Relaxed structures from a DFT study of interstitial Cl in CdS (P63mc)

They can include metastable forms and reference structures, such as a clean host or a free molecule. Learned potentials proposed many of the starting structures, and made any amorphous part.

A periodic cell (Cd24ClS24, charge +1), relaxed in r2SCAN+rVV10:
49
Lattice="8.2872 0 -6.7361 -4.1436 7.1769 -6.7361 4.1436 7.1769 6.7361" pbc="T T T"
Cd 6.159 8.375 -10.071
S 2.01 8.436 -7.635
S 6.175 8.436 -7.553
S 4.128 4.781 -7.542
Cd 6.324 6.007 -7.004
Cd 1.984 6.045 -6.908
Cd 8.256 2.381 -6.711
Cd 4.075 9.575 -6.733
Cd 8.278 9.566 -6.709
Cd 6.217 13.129 -6.701
Cd -0.018 9.31 -6.442
S 4.117 2.308 -4.457
Cd 4.127 4.816 -4.537
S 6.343 5.988 -4.458
S 2.009 6.062 -4.335
S 8.272 2.417 -4.192
S -2.078 5.997 -4.187
S 4.144 9.57 -4.209
S 8.308 9.558 -4.168
S 6.226 13.173 -4.166
S 0.017 9.536 -3.969
Cd 0.013 4.758 -3.506
Cd 6.206 8.309 -3.501
Cd 6.17 1.247 -3.444
Cd 8.295 11.959 -3.387
Cd 2.13 1.305 -3.285
Cd 8.268 4.786 -3.328
Cd 2.144 8.358 -3.293
Cd 4.21 11.923 -3.312
Cd 0.037 11.974 -3.296
Cl 4.848 4.49 -1.937
S 0.054 4.704 -0.971
S 6.144 8.269 -0.959
S 10.404 8.316 -0.877
S 2.073 1.216 -0.769
S 8.27 4.802 -0.797
S 2.068 8.357 -0.779
S 4.102 11.899 -0.795
S -0.008 11.95 -0.776
Cd 8.255 9.447 -0.276
S 4.175 4.771 -0.018
Cd 4.175 9.509 0.012
Cd 2.053 13.152 0.006
Cd 1.889 6.024 0.06
Cd 6.465 6.143 0.307
S 4.179 9.528 2.526
S 2.086 5.932 2.575
S 6.282 6.039 2.776
Cd 2.107 8.345 3.332

A periodic cell (Cd24ClS24, charge +1), relaxed in HSE06:
49
Lattice="8.2872 0 -6.7361 -4.1436 7.1769 -6.7361 4.1436 7.1769 6.7361" pbc="T T T"
Cd 6.224 8.742 -9.763
S 2.039 8.382 -7.569
S 4.094 4.798 -7.449
S 6.197 8.436 -7.323
Cd 8.295 2.372 -6.68
Cd 2.017 6.025 -6.69
Cd 6.183 5.986 -6.674
Cd 4.054 9.608 -6.685
Cd 8.325 9.619 -6.641
Cl -2.157 6.808 -5.334
S -0.046 9.528 -4.279
S 6.29 13.221 -4.283
S 4.191 2.436 -4.21
S 2.056 6.012 -4.171
S 6.189 6.003 -4.152
S 4.112 9.549 -4.168
S 8.307 2.442 -4.146
S 8.289 9.599 -4.131
Cd 4.264 11.96 -3.544
Cd 6.235 1.223 -3.356
S -2.078 6.007 -3.443
Cd 2.018 8.409 -3.353
Cd 6.205 8.383 -3.354
Cd 0.158 4.691 -3.262
Cd 4.131 4.813 -3.338
Cd 8.252 4.838 -3.332
Cd 8.109 11.899 -3.209
S 2.002 1.262 -1.062
Cd 2.041 13.077 -1.141
S -0.111 11.878 -1.022
S 4.226 11.944 -0.988
S -0.04 4.769 -0.756
S 4.094 4.787 -0.799
S 8.264 4.806 -0.795
S 2.021 8.389 -0.835
S 6.207 8.369 -0.811
S 10.37 8.405 -0.824
Cd 4.065 2.351 -0.096
Cd 10.378 6.007 -0.083
Cd 4.109 9.582 -0.114
Cd 2.024 6.008 -0.004
Cd 6.174 5.976 -0.011
Cd 8.285 9.555 0.001
S 4.086 9.621 2.425
S 2.008 6.045 2.522
S 6.217 5.983 2.577
Cd 4.045 4.75 3.148
Cd 6.199 8.479 3.124
Cd 2.095 8.412 3.394

A periodic cell (Cd24ClS24, net moment 1 μB), relaxed in HSE06:
49
Lattice="8.2872 0 -6.7361 -4.1436 7.1769 -6.7361 4.1436 7.1769 6.7361" pbc="T T T"
Cl 5.011 6.706 -12.013
Cd 2.126 8.364 -10.117
Cd 4.039 4.799 -9.945
Cd 6.228 8.519 -9.923
S 2.099 8.384 -7.577
S 4.043 4.78 -7.416
S 6.212 8.48 -7.391
Cd 6.21 5.992 -6.863
Cd 2.002 6.035 -6.676
Cd 4.102 9.656 -6.71
Cd 6.3 13.146 -6.721
S 6.24 6.059 -4.271
S -0.049 9.506 -4.339
S 4.227 2.421 -4.238
S 2.113 6.004 -4.159
S 4.097 9.588 -4.175
S 8.334 9.651 -4.15
S 6.156 13.146 -4.176
S 8.31 2.496 -4.091
Cd 4.229 4.821 -3.423
Cd 8.272 4.899 -3.362
Cd 2.013 8.409 -3.384
Cd 6.227 8.428 -3.432
Cd 4.1 11.972 -3.404
Cd 0.245 4.634 -3.261
S -1.9 5.924 -3.087
S 2.084 1.332 -1.104
S -0.098 11.868 -1.085
S 4.156 4.818 -0.874
S 2.033 8.396 -0.862
S 6.22 8.401 -0.877
S 4.123 11.994 -0.855
S 8.305 4.852 -0.826
S 10.411 8.369 -0.81
S 0.045 4.703 -0.723
Cd 1.984 13.21 -0.706
Cd 4.138 2.391 -0.145
Cd 4.121 9.578 -0.115
Cd 2.08 6.012 -0.042
Cd 6.221 6.011 -0.049
Cd 8.319 9.538 -0.026
Cd 0.074 2.281 0.122
Cd 0.04 9.635 0.066
S 4.139 9.579 2.417
S 6.167 5.975 2.496
S 2.038 6.078 2.484
Cd 4.042 4.73 3.13
Cd 6.25 8.428 3.12
Cd 2.119 8.427 3.405

A periodic cell (Cd24ClS24, charge -1), relaxed in HSE06:
49
Lattice="8.2872 0 -6.7361 -4.1436 7.1769 -6.7361 4.1436 7.1769 6.7361" pbc="T T T"
Cd 4.172 4.824 -10.085
Cd 2.102 8.344 -10.087
Cd 6.193 8.379 -10.069
Cl 4.152 7.181 -8.892
S 4.148 4.546 -7.461
S 1.855 8.471 -7.462
S 6.418 8.502 -7.448
Cd 8.203 2.443 -6.803
Cd -1.985 6.017 -6.804
Cd 2.139 6.005 -6.832
Cd 6.146 6.024 -6.834
Cd 4.127 9.482 -6.836
Cd 6.202 13.054 -6.808
S 8.28 2.482 -4.309
S -1.977 5.965 -4.309
S 2.117 5.995 -4.263
S 6.198 6.011 -4.265
S 4.14 9.536 -4.267
S 6.159 13.099 -4.313
S 4.16 2.341 -4.171
S -0.042 9.598 -4.17
S 8.346 9.608 -4.165
Cd 0.057 4.791 -3.461
Cd 8.273 4.83 -3.465
Cd 4.129 11.923 -3.465
Cd 4.162 4.764 -3.436
Cd 2.055 8.382 -3.436
Cd 6.242 8.398 -3.444
S 1.982 1.224 -0.88
S 8.259 4.729 -0.927
S -0.035 4.825 -0.923
S 4.059 4.805 -0.89
S 6.224 8.281 -0.896
S 10.365 8.282 -0.875
S 2.138 8.42 -0.889
S 0.07 12.013 -0.877
S 4.193 11.96 -0.927
Cd 6.184 5.891 -0.072
Cd 2.011 6.037 -0.067
Cd 4.227 9.582 -0.07
Cd 3.963 2.463 0.048
Cd 8.294 9.373 0.046
Cd 0.165 9.677 0.053
S 2.076 6.022 2.473
S 6.199 5.964 2.467
S 4.188 9.565 2.47
Cd 4.125 4.811 3.339
Cd 6.225 8.34 3.339
Cd 2.121 8.396 3.343

A periodic cell (Cd24ClS24, net moment 1 μB), relaxed in HSE06:
49
Lattice="8.2872 0 -6.7361 -4.1436 7.1769 -6.7361 4.1436 7.1769 6.7361" pbc="T T T"
Cd 6.201 8.301 -10.116
Cd 2.14 8.271 -10.044
Cl 4.192 6.299 -8.738
S 6.303 8.455 -7.569
S 1.983 8.416 -7.512
Cd 4.145 9.521 -6.803
Cd 8.24 2.397 -6.74
S 4.115 4.629 -6.615
Cd 1.959 6.054 -6.611
Cd 6.263 6.096 -6.645
S -1.89 6.039 -4.517
S 6.114 13.217 -4.513
S 4.143 9.555 -4.26
S 4.212 2.352 -4.155
S 8.288 2.364 -4.221
S -0.041 9.594 -4.218
S 8.299 9.629 -4.246
S 2.026 6.039 -4.08
S 6.272 6.067 -4.115
Cd 8.33 12.093 -4.121
Cd 4.17 11.966 -3.559
Cd 4.162 4.811 -3.482
Cd -0.038 4.797 -3.353
Cd 8.304 4.758 -3.436
Cd 2.047 8.453 -3.381
Cd 6.229 8.464 -3.365
S 10.383 8.381 -0.982
S 4.243 11.972 -1.019
S 2.028 1.295 -0.929
S 8.231 4.734 -0.912
S 4.081 4.809 -0.911
S 0.055 12.014 -0.908
S -0.074 4.8 -0.832
S 6.197 8.345 -0.845
S 2.111 8.42 -0.847
Cd 10.311 5.974 -0.288
Cd 2.197 13.236 -0.3
Cd 6.163 5.934 -0.076
Cd 2.029 6.005 -0.081
Cd 0.065 9.631 -0.059
Cd 4.174 9.64 -0.061
Cd 4.074 2.463 -0.013
Cd 8.315 9.293 0.049
S 2.061 6.004 2.468
S 6.203 6.004 2.466
S 4.167 9.624 2.462
Cd 2.101 8.414 3.226
Cd 4.136 4.806 3.284
Cd 6.215 8.405 3.283

A periodic cell (Cd24ClS24, charge +1), relaxed in DD-RSH-CAM:
49
Lattice="8.2872 0 -6.7361 -4.1436 7.1769 -6.7361 4.1436 7.1769 6.7361" pbc="T T T"
Cd 6.225 8.736 -9.764
S 2.039 8.381 -7.569
S 4.096 4.799 -7.451
S 6.198 8.436 -7.321
Cd 8.295 2.372 -6.678
Cd 2.017 6.024 -6.69
Cd 6.183 5.988 -6.673
Cd 4.054 9.607 -6.684
Cd 8.325 9.619 -6.639
Cl -2.157 6.811 -5.333
S -0.048 9.525 -4.282
S 6.292 13.224 -4.286
S 4.192 2.437 -4.21
S 2.057 6.013 -4.17
S 4.112 9.548 -4.167
S 8.309 2.441 -4.143
S 6.188 6.003 -4.15
S 8.29 9.599 -4.129
S -2.077 6.011 -3.454
Cd 4.267 11.96 -3.545
Cd 6.236 1.224 -3.356
Cd 2.016 8.409 -3.354
Cd 6.206 8.383 -3.354
Cd 0.159 4.691 -3.267
Cd 4.131 4.813 -3.336
Cd 8.251 4.838 -3.332
Cd 8.109 11.902 -3.212
S 2 1.261 -1.061
Cd 2.041 13.078 -1.139
S -0.112 11.875 -1.025
S 4.227 11.945 -0.989
S -0.044 4.768 -0.76
S 4.095 4.787 -0.795
S 8.264 4.807 -0.793
S 2.019 8.388 -0.835
S 6.208 8.367 -0.809
S 10.372 8.406 -0.823
Cd 4.064 2.35 -0.097
Cd 10.379 6.007 -0.085
Cd 4.109 9.582 -0.117
Cd 2.022 6.007 -0.005
Cd 6.175 5.976 -0.003
Cd 8.285 9.557 0
S 4.084 9.622 2.421
S 2.006 6.046 2.521
S 6.218 5.982 2.588
Cd 4.043 4.748 3.145
Cd 6.198 8.481 3.124
Cd 2.096 8.412 3.394

A periodic cell (Cd24ClS24, net moment 1 μB), relaxed in DD-RSH-CAM:
49
Lattice="8.2872 0 -6.7361 -4.1436 7.1769 -6.7361 4.1436 7.1769 6.7361" pbc="T T T"
Cl 5.007 6.709 -12.008
Cd 2.127 8.364 -10.118
Cd 4.039 4.805 -9.949
Cd 6.224 8.517 -9.926
S 2.1 8.383 -7.578
S 4.043 4.781 -7.419
S 6.213 8.478 -7.392
Cd 6.208 5.993 -6.858
Cd 2.002 6.035 -6.677
Cd 8.327 9.634 -6.668
Cd 4.103 9.657 -6.711
Cd 6.307 13.147 -6.719
S 6.24 6.06 -4.268
S -0.052 9.502 -4.343
S 4.229 2.421 -4.239
S 2.115 6.005 -4.159
S 4.096 9.586 -4.175
S 6.153 13.146 -4.176
S 8.309 2.5 -4.087
S 8.336 9.654 -4.147
Cd 4.229 4.821 -3.423
Cd 8.273 4.903 -3.36
Cd 2.012 8.41 -3.384
Cd 6.228 8.429 -3.433
Cd 4.1 11.97 -3.402
Cd 0.255 4.626 -3.26
S -1.893 5.921 -3.094
S 2.083 1.335 -1.108
S -0.098 11.864 -1.089
S 4.156 4.819 -0.872
S 2.031 8.395 -0.862
S 6.221 8.4 -0.877
S 4.118 11.997 -0.852
S 8.31 4.855 -0.823
S 10.414 8.369 -0.808
S 0.038 4.7 -0.723
Cd 1.977 13.215 -0.7
Cd 4.139 2.391 -0.148
Cd 4.121 9.579 -0.119
Cd 2.076 6.01 -0.044
Cd 6.222 6.011 -0.046
Cd 8.32 9.539 -0.028
Cd 0.077 2.278 0.126
S 4.137 9.576 2.412
S 6.166 5.974 2.502
S 2.038 6.08 2.482
Cd 4.04 4.727 3.127
Cd 6.249 8.429 3.116
Cd 2.119 8.427 3.407

A periodic cell (Cd24ClS24, charge -1), relaxed in DD-RSH-CAM:
49
Lattice="8.2872 0 -6.7361 -4.1436 7.1769 -6.7361 4.1436 7.1769 6.7361" pbc="T T T"
Cd 4.172 4.831 -10.079
Cd 2.108 8.341 -10.081
Cd 6.187 8.376 -10.064
Cl 4.152 7.181 -8.887
S 4.148 4.542 -7.459
S 1.851 8.473 -7.46
S 6.421 8.504 -7.446
Cd 8.201 2.444 -6.803
Cd -1.984 6.018 -6.804
Cd 2.143 6.008 -6.836
Cd 6.142 6.027 -6.839
Cd 4.127 9.477 -6.841
Cd 6.202 13.052 -6.808
S 8.281 2.481 -4.308
S -1.978 5.966 -4.307
S 2.118 5.995 -4.267
S 6.197 6.011 -4.269
S 4.139 9.536 -4.272
S 6.161 13.1 -4.311
S 4.165 2.338 -4.168
S -0.047 9.595 -4.166
S 8.346 9.614 -4.161
Cd 0.057 4.792 -3.461
Cd 8.272 4.83 -3.465
Cd 4.129 11.922 -3.465
Cd 4.163 4.763 -3.439
Cd 2.054 8.381 -3.439
Cd 6.242 8.399 -3.447
S 1.979 1.225 -0.881
S 8.259 4.725 -0.927
S -0.039 4.827 -0.923
S 4.057 4.807 -0.892
S 6.224 8.279 -0.899
S 10.366 8.279 -0.875
S 2.14 8.421 -0.891
S 0.072 12.015 -0.878
S 4.197 11.962 -0.926
Cd 6.183 5.89 -0.073
Cd 2.01 6.038 -0.067
Cd 4.229 9.582 -0.071
Cd 8.294 9.368 0.048
Cd 3.959 2.466 0.05
Cd 0.17 9.68 0.055
S 2.075 6.022 2.474
S 6.199 5.964 2.467
S 4.189 9.565 2.47
Cd 4.124 4.81 3.339
Cd 6.227 8.34 3.339
Cd 2.12 8.397 3.343

A periodic cell (Cd24ClS24, net moment 1 μB), relaxed in DD-RSH-CAM:
49
Lattice="8.2872 0 -6.7361 -4.1436 7.1769 -6.7361 4.1436 7.1769 6.7361" pbc="T T T"
Cd 6.196 8.295 -10.114
Cd 2.143 8.267 -10.04
Cl 4.191 6.303 -8.733
S 6.305 8.459 -7.568
S 1.98 8.419 -7.508
Cd 4.145 9.52 -6.804
Cd 8.24 2.398 -6.739
Cd 6.257 6.1 -6.65
S 4.114 4.623 -6.618
Cd 1.961 6.058 -6.614
S -1.886 6.037 -4.521
S 6.112 13.218 -4.517
S 4.143 9.553 -4.262
S 4.219 2.354 -4.155
S 8.288 2.362 -4.219
S -0.047 9.591 -4.214
S 8.299 9.635 -4.243
S 2.028 6.038 -4.082
S 6.271 6.067 -4.119
Cd 8.331 12.103 -4.117
Cd 4.17 11.965 -3.563
Cd 4.163 4.812 -3.478
Cd -0.037 4.796 -3.352
Cd 8.302 4.757 -3.437
Cd 2.045 8.453 -3.382
Cd 6.229 8.463 -3.367
S 10.387 8.382 -0.987
S 4.249 11.973 -1.022
S 2.026 1.296 -0.931
S 8.229 4.732 -0.912
S 4.08 4.81 -0.909
S 0.056 12.014 -0.901
S -0.078 4.801 -0.829
S 6.195 8.344 -0.846
S 2.113 8.419 -0.847
Cd 10.31 5.974 -0.291
Cd 2.201 13.237 -0.304
Cd 6.162 5.933 -0.076
Cd 2.028 6.005 -0.082
Cd 0.068 9.63 -0.056
Cd 4.174 9.641 -0.062
Cd 4.07 2.464 -0.01
Cd 8.317 9.281 0.051
S 2.061 6.003 2.469
S 6.202 6.004 2.469
S 4.168 9.625 2.461
Cd 2.101 8.414 3.221
Cd 4.135 4.804 3.287
Cd 6.219 8.408 3.281

A periodic cell (Cd24ClS24, atomic moments summing to 0.7 μB), relaxed in r2SCAN+rVV10:
49
Lattice="8.2872 0 -6.7361 -4.1436 7.1769 -6.7361 4.1436 7.1769 6.7361" pbc="T T T"
Cd 4.088 4.887 -10.082
Cd 6.064 8.403 -9.935
Cl 3.349 7.684 -8.672
S 4.154 4.699 -7.541
S 6.312 8.447 -7.421
Cd 6.162 6.012 -6.753
Cd -2.054 6.041 -6.678
Cd 2.153 5.918 -6.588
S 1.892 8.505 -6.489
Cd 4.248 9.613 -6.535
S 8.435 2.484 -4.515
S 6.175 13.014 -4.477
S 4.214 2.401 -4.186
S 6.213 6.032 -4.21
S -2.098 6.056 -4.163
S 8.354 9.649 -4.172
Cd 6.348 1.143 -4.122
S -0.114 9.567 -4.081
S 2.133 5.919 -4.05
S 4.246 9.627 -4.004
Cd 8.289 4.783 -3.538
Cd 2.084 8.397 -3.497
Cd -0.031 4.828 -3.403
Cd 4.238 4.769 -3.291
Cd 6.338 8.399 -3.328
Cd 4.186 12.04 -3.279
S 2.064 1.162 -0.985
S 8.236 4.651 -0.997
S -0.032 4.868 -0.871
S 10.356 8.297 -0.858
S 2.122 8.427 -0.91
S 0.108 11.973 -0.894
S 4.115 4.825 -0.774
S 6.248 8.322 -0.792
S 4.189 12.044 -0.761
Cd 0.021 2.43 -0.299
Cd 10.341 5.816 -0.271
Cd 4.183 9.601 -0.067
Cd 6.279 5.909 -0.026
Cd 2.041 6.072 -0.046
Cd 8.307 9.514 0.003
Cd 0.13 9.623 0.032
Cd 3.827 2.52 0.116
S 2.102 6.024 2.504
S 6.268 5.963 2.494
S 4.169 9.614 2.491
Cd 6.242 8.369 3.216
Cd 4.18 4.812 3.311
Cd 2.109 8.407 3.336
